Relaxed structures: SrAl2HfO6

In SrAl2HfO6, every Hf atom was replaced by Ti, Zr, Nb or Sn. Each began in the structure of SrAl2HfO6, and the atoms and the lattice relaxed within its symmetry.

SrAl2TiO6 (R32), unstable to distortion according to a learned potential, relaxed in r2SCAN (VASP):
{"group": "R32", "cell": {"a": 5.193, "c": 12.938}, "sites": [["Al", "6c", 0, 0, 0.256], ["O", "9d", 0, 0.4488, 0], ["O", "9e", 0, 0.6319, 0.5], ["Sr", "3a", 0, 0, 0], ["Ti", "3b", 0, 0, 0.5]]}

SrAl2TiO6 (R32), unstable to distortion according to a learned potential, relaxed in PBEsol (Quantum ESPRESSO):
{"group": "R32", "cell": {"a": 5.18, "c": 12.88}, "sites": [["Al", "6c", 0, 0, 0.2553], ["O", "9d", 0, 0.4462, 0], ["O", "9e", 0, 0.6334, 0.5], ["Sr", "3a", 0, 0, 0], ["Ti", "3b", 0, 0, 0.5]]}

SrAl2ZrO6 (R32), unstable to distortion according to a learned potential, relaxed in r2SCAN (VASP):
{"group": "R32", "cell": {"a": 5.262, "c": 12.784}, "sites": [["Al", "6c", 0, 0, 0.2531], ["O", "9d", 0, 0.4507, 0], ["O", "9e", 0, 0.6058, 0.5], ["Sr", "3a", 0, 0, 0], ["Zr", "3b", 0, 0, 0.5]]}

SrAl2NbO6 (R32), unstable to distortion according to a learned potential, relaxed in r2SCAN (VASP):
{"group": "R32", "cell": {"a": 5.234, "c": 12.879}, "sites": [["Al", "6c", 0, 0, 0.2549], ["Nb", "3b", 0, 0, 0.5], ["O", "9d", 0, 0.4508, 0], ["O", "9e", 0, 0.6134, 0.5], ["Sr", "3a", 0, 0, 0]]}

SrAl2NbO6 (R32), unstable to distortion according to a learned potential, relaxed in PBEsol (Quantum ESPRESSO):
{"group": "R32", "cell": {"a": 5.224, "c": 12.811}, "sites": [["Al", "6c", 0, 0, 0.2546], ["Nb", "3b", 0, 0, 0.5], ["O", "9d", 0, 0.448, 0], ["O", "9e", 0, 0.6147, 0.5], ["Sr", "3a", 0, 0, 0]]}

SrAl2SnO6 (R32), unstable to distortion according to a learned potential, relaxed in r2SCAN (VASP):
{"group": "R32", "cell": {"a": 5.259, "c": 13.033}, "sites": [["Al", "6c", 0, 0, 0.2565], ["O", "9d", 0, 0.45, 0], ["O", "9e", 0, 0.612, 0.5], ["Sn", "3b", 0, 0, 0.5], ["Sr", "3a", 0, 0, 0]]}
